Relaxed structures: Pb5Sn3S8

One point defect at a time was put into Pb5Sn3S8: S vacancy (site 2 of 6); Sn-on-Pb antisite (site 1 of 4). The perfect cell has 32 atoms. Its lattice was held, and the atoms relaxed.

Pb5Sn3S8 (Pmm2), relaxed in rSCAN (VASP):
{"group": "Pmm2", "cell": {"a": 4.165, "b": 11.803, "c": 8.381}, "sites": [["Pb", "1a", 0, 0, 0.0027], ["Pb", "1a", 0, 0, 0.5063], ["Pb", "1b", 0, 0.5, 0.5079], ["Pb", "2h", 0.5, 0.2501, 0.2583], ["S", "1c", 0.5, 0, 0.2494], ["S", "1c", 0.5, 0, 0.7513], ["S", "1d", 0.5, 0.5, 0.2366], ["S", "1d", 0.5, 0.5, 0.7501], ["S", "2g", 0, 0.2506, 0.4947], ["S", "2g", 0, 0.2533, 0.9825], ["Sn", "1b", 0, 0.5, 0.0059], ["Sn", "2h", 0.5, 0.2516, 0.7594]]}

Pb5Sn3S8 (Pmm2), relaxed in LDA (SIESTA):
{"group": "Pmm2", "cell": {"a": 4.116, "b": 11.654, "c": 8.245}, "sites": [["Pb", "1a", 0, 0, 0.5007], ["Pb", "1a", 0, 0, 0.9988], ["Pb", "1b", 0, 0.5, 0.5007], ["Pb", "2h", 0.5, 0.2505, 0.2496], ["S", "1c", 0.5, 0, 0.2496], ["S", "1c", 0.5, 0, 0.7504], ["S", "1d", 0.5, 0.5, 0.2437], ["S", "1d", 0.5, 0.5, 0.7562], ["S", "2g", 0, 0.2505, 0.5067], ["S", "2g", 0, 0.2535, 0.9934], ["Sn", "1b", 0, 0.5, 0.9989], ["Sn", "2h", 0.5, 0.2507, 0.7508]]}

A neutral S vacancy (site 2 of 6) in Pb5Sn3S8 (Pmm2), 32-atom cell, relaxed in r2SCAN (VASP) (doubtful: the cells may differ in a second way, such as a distortion that only some of them made, so their differences needn't come from the stated change):
31
Lattice="-8.3459 0 0 4.173 0 8.4328 0 11.8366 0" pbc="T T T"
Sn -8.323 5.89 0.007
Sn -4.195 5.89 0.007
Pb -8.32 11.817 0.022
Pb -4.198 11.817 0.022
Sn -6.259 8.775 2.098
Sn -2.086 8.88 2.125
S -6.259 11.365 2.083
S -2.086 11.536 2.127
Sn -2.086 3.021 2.162
S -2.086 5.632 2.326
Sn -6.259 3.334 2.377
S -4.172 8.827 3.959
S -0.001 8.827 3.959
S -4.177 2.941 4.081
S 0.005 2.941 4.081
Pb -4.293 5.788 4.125
Pb 0.121 5.788 4.125
Pb -4.182 11.755 4.188
Pb 0.01 11.755 4.188
S -2.086 0.059 6.303
S 2.087 0.082 6.343
Pb -2.086 8.903 6.331
Pb -2.086 3.03 6.414
Pb 2.087 2.966 6.423
Pb 2.087 8.933 6.357
S -2.086 5.97 6.562
S 2.087 6.023 6.71
S -4.168 9.051 8.248
S -0.005 9.051 8.248
S -4.196 3.224 8.356
S 0.024 3.224 8.356

A neutral S vacancy (site 2 of 6) in Pb5Sn3S8 (Pmm2), 32-atom cell, relaxed in PBEsol (VASP):
31
Lattice="-8.2558 0 0 4.1279 0 8.2664 0 11.6859 0" pbc="T T T"
S -4.121 3.063 0.024
S -0.006 3.063 0.024
Sn -8.238 5.804 0.024
Sn -4.145 5.804 0.024
Pb -8.238 11.664 0.007
Pb -4.145 11.664 0.007
Sn -6.192 8.684 2.035
S -6.192 11.306 2.045
Sn -2.064 2.96 2.066
S -2.064 5.755 2.102
Sn -2.064 8.791 2.051
S -2.064 11.603 2.06
Sn -6.192 3.276 2.185
S -4.116 8.755 4.024
S -0.011 8.755 4.024
S -4.126 2.953 4.051
S -0.002 2.953 4.051
Pb -4.202 5.787 4.052
Pb 0.075 5.787 4.052
Pb -4.136 11.648 4.103
Pb 0.008 11.648 4.103
S -2.064 0 6.18
S 2.064 0.009 6.208
Pb 2.064 2.919 6.244
Pb -2.064 2.95 6.227
Pb -2.064 8.761 6.189
Pb 2.064 8.788 6.193
S -2.064 5.845 6.261
S 2.064 5.862 6.448
S 0.017 8.8 8.247
S 4.112 8.8 8.247

A neutral S vacancy (site 2 of 6) in Pb5Sn3S8 (Pmm2), 32-atom cell, relaxed in rSCAN (VASP) (doubtful: the cells may differ in a second way, such as a distortion that only some of them made, so their differences needn't come from the stated change):
31
Lattice="-8.3301 0 0 4.1651 0 8.3808 0 11.8029 0" pbc="T T T"
Sn -8.311 5.864 0
Sn -4.183 5.864 0
Pb -8.305 11.779 0.013
Pb -4.189 11.779 0.013
Sn -2.082 3.022 2.142
Sn -6.247 8.756 2.073
Sn -2.082 8.869 2.101
S -6.247 11.345 2.063
S -2.082 11.533 2.102
Sn -6.247 3.314 2.348
S -2.082 5.645 2.275
S -4.163 8.823 3.968
S -0.002 8.823 3.968
S -4.167 2.957 4.096
S 0.003 2.957 4.096
Pb -4.276 5.794 4.101
Pb 0.112 5.794 4.101
Pb -4.175 11.736 4.156
Pb 0.01 11.736 4.156
S -2.082 0.038 6.257
S 2.083 0.052 6.293
Pb -2.082 8.871 6.28
Pb 2.083 8.902 6.301
Pb -2.082 3.012 6.367
Pb 2.083 2.953 6.377
S -2.082 5.933 6.482
S 2.083 5.972 6.627
S -4.163 8.999 8.228
S -0.002 8.999 8.228
S 0.022 3.189 8.341
S 4.144 3.189 8.341

A neutral S vacancy (site 2 of 6) in Pb5Sn3S8 (Pmm2), 32-atom cell, relaxed in LDA (SIESTA):
31
Lattice="-8.2326 0 0 4.1163 0 8.2455 0 11.654 0" pbc="T T T"
Pb -8.219 -0.001 0.005
Pb -4.13 -0.001 0.005
S -4.118 3.005 0.05
S 0.002 3.005 0.05
Sn -8.204 5.81 0.034
Sn -4.144 5.81 0.034
S -4.099 8.729 0.019
S -0.017 8.729 0.019
S -2.058 -0.001 2.049
Sn -6.174 8.658 2.036
Sn -2.058 8.735 2.043
S -6.174 11.323 2.043
Sn -2.058 2.916 2.055
Sn -6.174 3.219 2.107
S -2.058 5.815 2.05
S -4.105 8.727 4.049
S -0.01 8.727 4.049
S -4.116 2.934 4.063
S 0.001 2.934 4.063
Pb -4.186 5.795 4.054
Pb 0.07 5.795 4.054
Pb -4.125 11.639 4.094
Pb 0.009 11.639 4.094
S 2.058 0.004 6.186
Pb -2.058 2.927 6.187
Pb 2.058 2.911 6.206
S -2.058 5.828 6.203
Pb -2.058 8.732 6.169
Pb 2.058 8.752 6.172
S -2.058 11.652 6.167
S 2.058 5.838 6.372

A neutral Sn-on-Pb antisite (site 1 of 4) in Pb5Sn3S8 (Pmm2), 32-atom cell, relaxed in r2SCAN (VASP) (doubtful: the cells may differ in a second way, such as a distortion that only some of them made, so their differences needn't come from the stated change):
32
Lattice="-8.3459 0 0 4.173 0 8.4328 0 11.8366 0" pbc="T T T"
Sn 0 0 0.111
Sn -4.173 5.918 0.064
Sn 0 5.918 0.085
S -4.173 2.99 0.208
S 0 2.962 0.219
S -4.173 8.846 0.208
S 0 8.875 0.219
S -6.265 5.918 1.895
S -2.081 5.918 1.895
S -6.313 0 1.953
S -2.033 0 1.953
Sn -6.266 2.96 2.033
Sn -2.08 2.96 2.033
Sn -6.266 8.876 2.033
Sn -2.08 8.876 2.033
Pb -4.173 0 4.249
Pb 0 0 4.245
S -4.173 2.956 4.327
S 0 2.962 4.322
Pb -4.173 5.918 4.268
Pb 0 5.918 4.264
S -4.173 8.88 4.327
S 0 8.875 4.322
S -2.093 0 6.227
S 2.093 0 6.227
S -2.086 5.918 6.212
S 2.086 5.918 6.212
Pb -2.089 2.965 6.265
Pb 2.089 2.965 6.265
Pb -2.089 8.872 6.265
Pb 2.089 8.872 6.265
Pb 0 0 8.421

A neutral Sn-on-Pb antisite (site 1 of 4) in Pb5Sn3S8 (Pmm2), 32-atom cell, relaxed in PBEsol (VASP):
32
Lattice="-8.2558 0 0 4.1279 0 8.2664 0 11.6859 0" pbc="T T T"
Pb -4.128 0 0.006
Sn 0 0 0.014
Sn -4.128 5.843 0.011
Sn 0 5.843 0.013
S 0 2.925 0.063
S -4.128 2.96 0.062
S -4.128 8.726 0.062
S 0 8.761 0.063
S -6.235 0 2.032
S -2.021 0 2.032
S -6.198 5.843 2.013
S -2.057 5.843 2.013
Sn -6.198 2.927 2.053
Sn -2.058 2.927 2.053
Sn -6.198 8.758 2.053
Sn -2.058 8.758 2.053
Pb -4.128 0 4.101
Pb 0 0 4.144
S -4.128 2.925 4.085
S 0 2.925 4.082
Pb -4.128 5.843 4.123
Pb 0 5.843 4.13
S -4.128 8.761 4.085
S 0 8.761 4.082
S -2.108 0 6.229
S 2.108 0 6.229
Pb -2.069 2.925 6.201
Pb 2.069 2.925 6.201
Pb -2.069 8.761 6.201
Pb 2.069 8.761 6.201
S -2.07 5.843 6.254
S 2.07 5.843 6.254

A neutral Sn-on-Pb antisite (site 1 of 4) in Pb5Sn3S8 (Pmm2), 32-atom cell, relaxed in rSCAN (VASP) (doubtful: the cells may differ in a second way, such as a distortion that only some of them made, so their differences needn't come from the stated change):
32
Lattice="-8.3301 0 0 4.1651 0 8.3808 0 11.8029 0" pbc="T T T"
Sn -4.165 5.901 0.047
Sn 0 0 0.087
Sn 0 5.901 0.068
S -4.165 2.983 0.168
S 0 2.954 0.179
S -4.165 8.82 0.168
S 0 8.849 0.179
S -6.254 5.901 1.931
S -2.076 5.901 1.931
S -6.297 0 1.978
S -2.033 0 1.978
Sn -6.254 2.953 2.032
Sn -2.076 2.953 2.032
Sn -6.254 8.85 2.032
Sn -2.076 8.85 2.032
Pb -4.165 0 4.2
Pb 0 0 4.21
Pb -4.165 5.901 4.223
Pb 0 5.901 4.222
S -4.165 2.95 4.262
S 0 2.954 4.258
S 0 8.849 4.258
S -4.165 8.853 4.262
S -2.096 0 6.225
S 2.096 0 6.225
Pb -2.086 2.956 6.239
Pb 2.086 2.956 6.239
S -2.083 5.901 6.22
S 2.083 5.901 6.22
Pb -2.086 8.847 6.239
Pb 2.086 8.847 6.239
Pb 0 0 8.366

A neutral Sn-on-Pb antisite (site 1 of 4) in Pb5Sn3S8 (Pmm2), 32-atom cell, relaxed in LDA (SIESTA):
32
Lattice="-8.2326 0 0 4.1163 0 8.2455 0 11.654 0" pbc="T T T"
Pb -4.116 0 0.001
Sn 0 0 0.006
Sn -4.116 5.827 0.004
Sn 0 5.827 0.006
S 0 2.916 0.062
S -4.116 2.952 0.063
S -4.116 8.702 0.063
S 0 8.738 0.062
S -6.217 0 2.031
S -2.016 0 2.031
Sn -6.18 2.919 2.049
Sn -2.053 2.919 2.049
S -6.18 5.827 2.012
S -2.053 5.827 2.012
Sn -6.18 8.735 2.049
Sn -2.053 8.735 2.049
Pb -4.116 0 4.084
Pb 0 0 4.133
S -4.116 2.917 4.077
S 0 2.916 4.077
Pb -4.116 5.827 4.108
Pb 0 5.827 4.116
S -4.116 8.737 4.077
S 0 8.738 4.077
S -2.103 0 6.214
S 2.103 0 6.214
Pb -2.062 2.916 6.185
Pb 2.062 2.916 6.185
S -2.063 5.827 6.24
S 2.063 5.827 6.24
Pb -2.062 8.738 6.185
Pb 2.062 8.738 6.185
